Relaxed structures: LuAg

In LuAg, every Lu atom was replaced by Ti, Zn or Y. Each began in the structure of LuAg, and the atoms and the lattice relaxed within its symmetry.

YAg (Pm-3m), relaxed in PBE (VASP):
{"group": "Pm-3m", "cell": {"a": 3.643}, "sites": [["Ag", "1a", 0, 0, 0], ["Y", "1b", 0.5, 0.5, 0.5]]}

TiAg (Pm-3m), held on the lattice of LuAg, spin-polarized, relaxed in PBE (VASP):
{"group": "Pm-3m", "cell": {"a": 3.562}, "sites": [["Ag", "1a", 0, 0, 0], ["Ti", "1b", 0.5, 0.5, 0.5]]}
